Relaxed structures: ScGaYAlN4

One point defect at a time was put into ScGaYAlN4: N vacancy (next to 2 Ga, 1 Sc and 1 Y); Y-on-Sc antisite. The perfect cell has 32 atoms. Its lattice was held, and the atoms relaxed.

A neutral N vacancy (next to 2 Ga, 1 Sc and 1 Y) in ScGaYAlN4 (Pm), 32-atom cell, spin-polarized, relaxed in r2SCAN:
31
Lattice="-5.1339 0 6.0829 5.1354 0 6.0845 5.1347 6.8048 0.0008" pbc="T T T"
Sc 2.489 3.405 2.135
N -0.423 0 2.174
Al -0.032 1.713 3.072
Al 5.103 5.092 3.073
N 1.862 1.691 3.193
N 1.876 5.111 3.163
N -0.703 1.69 4.811
N 4.484 1.691 4.75
N 4.432 5.115 4.812
Ga 2.585 1.678 5.002
Ga 7.719 5.127 5.003
Ga -2.631 1.745 5.071
Ga 2.504 5.06 5.071
Y -0.024 0 6.003
Y 5.03 0 5.966
Y -0.118 3.421 6.014
Y 5.017 3.383 6.015
N 2.282 0 6.088
N 2.224 3.284 6.085
N 7.358 3.52 6.086
Sc -2.711 0 8.242
N -0.578 0 8.225
Sc 2.567 0 8.245
Sc 2.49 3.4 8.218
N -0.5 3.411 8.279
N 4.634 3.394 8.28
Al -0.024 1.698 9.105
Al 5.11 5.107 9.105
N 1.876 1.694 9.247
N 1.863 5.114 9.276
N 4.484 5.114 10.834

A neutral N vacancy (next to 2 Ga, 1 Sc and 1 Y) in ScGaYAlN4 (Pm), 32-atom cell, spin-polarized, relaxed in PBEsol:
31
Lattice="-5.0664 0 6.0953 5.0698 0 6.0986 5.0681 6.8003 0.0016" pbc="T T T"
Sc 2.444 3.4 2.134
N -0.411 0 2.172
Al -0.042 1.713 3.076
Al 5.026 5.087 3.078
N 1.859 1.689 3.195
N 1.876 5.108 3.168
N -0.676 1.684 4.832
N 4.446 1.695 4.767
N 4.392 5.116 4.834
Ga 2.541 1.685 5.014
Ga 7.609 5.115 5.016
Ga -2.609 1.731 5.083
Ga 2.459 5.07 5.084
Y -0.019 0 6.025
Y 4.928 0 5.988
Y -0.128 3.417 6.033
Y 4.94 3.383 6.035
N 2.273 0 6.111
N 2.198 3.295 6.105
N 7.266 3.506 6.107
Sc -2.693 0 8.25
N -0.569 0 8.234
Sc 2.446 3.401 8.231
Sc 2.529 0 8.262
N -0.49 3.407 8.288
N 4.578 3.393 8.29
Al -0.03 1.694 9.117
Al 5.038 5.106 9.119
N 1.878 1.692 9.265
N 1.86 5.111 9.292
N 4.447 5.105 10.864

A neutral Y-on-Sc antisite in ScGaYAlN4 (Pm), 32-atom cell, relaxed in r2SCAN:
32
Lattice="-5.1339 0 6.0829 5.1354 0 6.0845 5.1347 6.8048 0.0008" pbc="T T T"
Sc 2.497 3.388 2.143
N -0.375 0 2.161
Al 0.016 1.705 3.044
Al 5.15 5.1 3.045
N 1.9 1.7 3.162
N 1.824 5.001 3.238
N -0.661 1.716 4.763
N 4.459 1.705 4.812
N 4.474 5.089 4.763
Ga 2.551 1.689 4.996
Ga -2.567 1.75 5.014
Ga 2.567 5.055 5.015
Ga 7.686 5.116 4.997
Y -0.187 0 5.996
N 2.143 0 5.977
Y -0.121 3.4 6.026
Y 5.014 3.405 6.027
N -2.866 0 6.059
N 2.211 3.383 6.086
N 7.346 3.421 6.087
Sc -2.642 0 8.221
Y 2.455 0 8.225
Sc 2.497 3.417 8.227
N -0.461 0 8.295
N -0.509 3.416 8.279
N 4.626 3.389 8.28
Al -0.05 1.736 9.163
N 1.901 5.105 9.246
Al 5.085 5.068 9.163
N 1.825 1.804 9.322
N 4.46 5.099 10.895
Y -0.047 0 12.072

A neutral Y-on-Sc antisite in ScGaYAlN4 (Pm), 32-atom cell, relaxed in PBEsol:
32
Lattice="-5.0664 0 6.0953 5.0698 0 6.0986 5.0681 6.8003 0.0016" pbc="T T T"
Sc 2.452 3.386 2.141
N -0.366 0 2.161
Al 0.008 1.704 3.048
Al 5.076 5.096 3.049
N 1.9 1.697 3.166
N 1.82 4.997 3.24
N -0.634 1.715 4.782
N 4.42 1.705 4.829
N 4.434 5.086 4.784
Ga -2.546 1.746 5.028
Ga 2.507 1.69 5.012
Ga 2.522 5.055 5.029
Ga 7.575 5.11 5.013
Y -0.189 0 6.012
N 2.128 0 6.002
Y -0.131 3.398 6.044
Y 4.937 3.402 6.045
N -2.83 0 6.078
N 2.187 3.382 6.106
N 7.255 3.418 6.108
Sc -2.619 0 8.231
Y 2.411 0 8.24
Sc 2.454 3.414 8.238
N -0.451 0 8.3
N -0.497 3.415 8.287
N 4.571 3.385 8.289
Al -0.06 1.734 9.176
Al 5.008 5.066 9.178
N 1.822 1.803 9.337
N 1.902 5.103 9.263
N 4.421 5.095 10.926
Y -0.063 0 12.106
